Relaxed structures: LaYO3

In LaYO3, every La atom was replaced by Sc, Ga or Gd. Each began in the structure of LaYO3, and the atoms and the lattice relaxed within its symmetry.

GdYO3 (P3m1), spin-polarized, relaxed in PBE (VASP):
{"group": "P3m1", "cell": {"a": 3.707, "c": 5.931}, "sites": [["Gd", "1c", "2/3", "1/3", 0.2459], ["O", "1a", 0, 0, 0.9984], ["O", "1b", "1/3", "2/3", 0.3582], ["O", "1c", "2/3", "1/3", 0.6501], ["Y", "1b", "1/3", "2/3", 0.7474]]}

GdYO3 (P3m1), held on the lattice of LaYO3, spin-polarized, relaxed in PBE (VASP):
{"group": "P3m1", "cell": {"a": 3.812, "c": 6.047}, "sites": [["Gd", "1c", "2/3", "1/3", 0.2497], ["O", "1a", 0, 0, 0.0002], ["O", "1b", "1/3", "2/3", 0.3583], ["O", "1c", "2/3", "1/3", 0.6498], ["Y", "1b", "1/3", "2/3", 0.742]]}
